Relaxed structures: MgCdHg2Se4

The Cd and Hg atoms of MgCdHg2Se4 were arranged in different patterns on the sites that they share. All patterns used one cell of 16 atoms with 6 of these sites, and the atoms and the lattice relaxed.

MgCdHg2Se4 (R3m), R3m order with 20% unlike pairs, relaxed in HSE06 (VASP):
{"group": "R3m", "cell": {"a": 4.33, "c": 42.263}, "sites": [["Cd", "3a", 0, 0, 0.0016], ["Hg", "3a", 0, 0, 0.2503], ["Hg", "3a", 0, 0, 0.4986], ["Mg", "3a", 0, 0, 0.7492], ["Se", "3a", 0, 0, 0.0647], ["Se", "3a", 0, 0, 0.3136], ["Se", "3a", 0, 0, 0.5618], ["Se", "3a", 0, 0, 0.8102]]}

MgCdHg2Se4 (R3m), R3m order with 20% unlike pairs, relaxed in PBEsol (VASP):
{"group": "R3m", "cell": {"a": 4.311, "c": 41.922}, "sites": [["Cd", "3a", 0, 0, 0.9985], ["Hg", "3a", 0, 0, 0.5014], ["Hg", "3a", 0, 0, 0.7497], ["Mg", "3a", 0, 0, 0.2511], ["Se", "3a", 0, 0, 0.1896], ["Se", "3a", 0, 0, 0.4381], ["Se", "3a", 0, 0, 0.6862], ["Se", "3a", 0, 0, 0.9354]]}

MgCdHg2Se4 (R3m), R3m order with 20% unlike pairs, relaxed in r2SCAN (VASP):
{"group": "R3m", "cell": {"a": 4.332, "c": 42.248}, "sites": [["Cd", "3a", 0, 0, 0.9983], ["Hg", "3a", 0, 0, 0.5014], ["Hg", "3a", 0, 0, 0.7496], ["Mg", "3a", 0, 0, 0.2511], ["Se", "3a", 0, 0, 0.1901], ["Se", "3a", 0, 0, 0.4382], ["Se", "3a", 0, 0, 0.6861], ["Se", "3a", 0, 0, 0.9351]]}

MgCdHg2Se4 (R3m), R3m order with 40% unlike pairs, relaxed in HSE06 (VASP):
{"group": "R3m", "cell": {"a": 4.332, "c": 42.204}, "sites": [["Cd", "3a", 0, 0, 0.2497], ["Hg", "3a", 0, 0, 0.0018], ["Hg", "3a", 0, 0, 0.4988], ["Mg", "3a", 0, 0, 0.7491], ["Se", "3a", 0, 0, 0.0652], ["Se", "3a", 0, 0, 0.313], ["Se", "3a", 0, 0, 0.5621], ["Se", "3a", 0, 0, 0.8103]]}

MgCdHg2Se4 (R3m), R3m order with 40% unlike pairs, relaxed in PBEsol (VASP):
{"group": "R3m", "cell": {"a": 4.314, "c": 41.834}, "sites": [["Cd", "3a", 0, 0, 0.2496], ["Hg", "3a", 0, 0, 0.0015], ["Hg", "3a", 0, 0, 0.4989], ["Mg", "3a", 0, 0, 0.749], ["Se", "3a", 0, 0, 0.0652], ["Se", "3a", 0, 0, 0.3129], ["Se", "3a", 0, 0, 0.5624], ["Se", "3a", 0, 0, 0.8106]]}

MgCdHg2Se4 (R3m), R3m order with 40% unlike pairs, relaxed in r2SCAN (VASP):
{"group": "R3m", "cell": {"a": 4.334, "c": 42.171}, "sites": [["Cd", "3a", 0, 0, 0.2497], ["Hg", "3a", 0, 0, 0.0018], ["Hg", "3a", 0, 0, 0.4988], ["Mg", "3a", 0, 0, 0.749], ["Se", "3a", 0, 0, 0.0655], ["Se", "3a", 0, 0, 0.3128], ["Se", "3a", 0, 0, 0.5623], ["Se", "3a", 0, 0, 0.8101]]}

MgCdHg2Se4 (R3m), R3m order with 30% unlike pairs, relaxed in HSE06 (VASP):
{"group": "R3m", "cell": {"a": 4.33, "c": 84.46}, "sites": [["Cd", "3a", 0, 0, 0.0008], ["Cd", "3a", 0, 0, 0.1248], ["Hg", "3a", 0, 0, 0.2493], ["Hg", "3a", 0, 0, 0.5008], ["Hg", "3a", 0, 0, 0.6252], ["Hg", "3a", 0, 0, 0.7494], ["Mg", "3a", 0, 0, 0.3746], ["Mg", "3a", 0, 0, 0.8745], ["Se", "3a", 0, 0, 0.0324], ["Se", "3a", 0, 0, 0.1564], ["Se", "3a", 0, 0, 0.2809], ["Se", "3a", 0, 0, 0.4052], ["Se", "3a", 0, 0, 0.5325], ["Se", "3a", 0, 0, 0.6568], ["Se", "3a", 0, 0, 0.781], ["Se", "3a", 0, 0, 0.9051]]}

MgCdHg2Se4 (R3m), R3m order with 30% unlike pairs, relaxed in PBEsol (VASP):
{"group": "R3m", "cell": {"a": 4.313, "c": 83.762}, "sites": [["Cd", "3a", 0, 0, 0.0008], ["Cd", "3a", 0, 0, 0.1248], ["Hg", "3a", 0, 0, 0.2493], ["Hg", "3a", 0, 0, 0.5007], ["Hg", "3a", 0, 0, 0.6252], ["Hg", "3a", 0, 0, 0.7494], ["Mg", "3a", 0, 0, 0.3746], ["Mg", "3a", 0, 0, 0.8744], ["Se", "3a", 0, 0, 0.0324], ["Se", "3a", 0, 0, 0.1564], ["Se", "3a", 0, 0, 0.281], ["Se", "3a", 0, 0, 0.4053], ["Se", "3a", 0, 0, 0.5325], ["Se", "3a", 0, 0, 0.657], ["Se", "3a", 0, 0, 0.7812], ["Se", "3a", 0, 0, 0.9052]]}

MgCdHg2Se4 (R3m), R3m order with 30% unlike pairs, relaxed in r2SCAN (VASP):
{"group": "R3m", "cell": {"a": 4.333, "c": 84.422}, "sites": [["Cd", "3a", 0, 0, 0.0009], ["Cd", "3a", 0, 0, 0.1248], ["Hg", "3a", 0, 0, 0.2493], ["Hg", "3a", 0, 0, 0.5009], ["Hg", "3a", 0, 0, 0.6252], ["Hg", "3a", 0, 0, 0.7494], ["Mg", "3a", 0, 0, 0.3745], ["Mg", "3a", 0, 0, 0.8744], ["Se", "3a", 0, 0, 0.0325], ["Se", "3a", 0, 0, 0.1564], ["Se", "3a", 0, 0, 0.2809], ["Se", "3a", 0, 0, 0.4051], ["Se", "3a", 0, 0, 0.5327], ["Se", "3a", 0, 0, 0.657], ["Se", "3a", 0, 0, 0.7811], ["Se", "3a", 0, 0, 0.9049]]}

MgCdHg2Se4 (R3m), R3m order with 10% unlike pairs, relaxed in HSE06 (VASP):
{"group": "R3m", "cell": {"a": 4.329, "c": 84.486}, "sites": [["Cd", "3a", 0, 0, 0.3752], ["Cd", "3a", 0, 0, 0.7506], ["Hg", "3a", 0, 0, 0.2508], ["Hg", "3a", 0, 0, 0.4989], ["Hg", "3a", 0, 0, 0.875], ["Hg", "3a", 0, 0, 0.9992], ["Mg", "3a", 0, 0, 0.1251], ["Mg", "3a", 0, 0, 0.6256], ["Se", "3a", 0, 0, 0.0946], ["Se", "3a", 0, 0, 0.2192], ["Se", "3a", 0, 0, 0.3436], ["Se", "3a", 0, 0, 0.4672], ["Se", "3a", 0, 0, 0.595], ["Se", "3a", 0, 0, 0.7191], ["Se", "3a", 0, 0, 0.8433], ["Se", "3a", 0, 0, 0.9676]]}

MgCdHg2Se4 (R3m), R3m order with 10% unlike pairs, relaxed in PBEsol (VASP):
{"group": "R3m", "cell": {"a": 4.311, "c": 83.795}, "sites": [["Cd", "3a", 0, 0, 0.3753], ["Cd", "3a", 0, 0, 0.7505], ["Hg", "3a", 0, 0, 0.2509], ["Hg", "3a", 0, 0, 0.4989], ["Hg", "3a", 0, 0, 0.875], ["Hg", "3a", 0, 0, 0.9995], ["Mg", "3a", 0, 0, 0.125], ["Mg", "3a", 0, 0, 0.6258], ["Se", "3a", 0, 0, 0.0943], ["Se", "3a", 0, 0, 0.2192], ["Se", "3a", 0, 0, 0.3438], ["Se", "3a", 0, 0, 0.4671], ["Se", "3a", 0, 0, 0.595], ["Se", "3a", 0, 0, 0.719], ["Se", "3a", 0, 0, 0.8433], ["Se", "3a", 0, 0, 0.9677]]}

MgCdHg2Se4 (R3m), R3m order with 10% unlike pairs, relaxed in r2SCAN (VASP):
{"group": "R3m", "cell": {"a": 4.331, "c": 84.468}, "sites": [["Cd", "3a", 0, 0, 0.3753], ["Cd", "3a", 0, 0, 0.7506], ["Hg", "3a", 0, 0, 0.2509], ["Hg", "3a", 0, 0, 0.4987], ["Hg", "3a", 0, 0, 0.8749], ["Hg", "3a", 0, 0, 0.9993], ["Mg", "3a", 0, 0, 0.125], ["Mg", "3a", 0, 0, 0.6257], ["Se", "3a", 0, 0, 0.0946], ["Se", "3a", 0, 0, 0.2193], ["Se", "3a", 0, 0, 0.3438], ["Se", "3a", 0, 0, 0.4669], ["Se", "3a", 0, 0, 0.5952], ["Se", "3a", 0, 0, 0.7191], ["Se", "3a", 0, 0, 0.8432], ["Se", "3a", 0, 0, 0.9675]]}
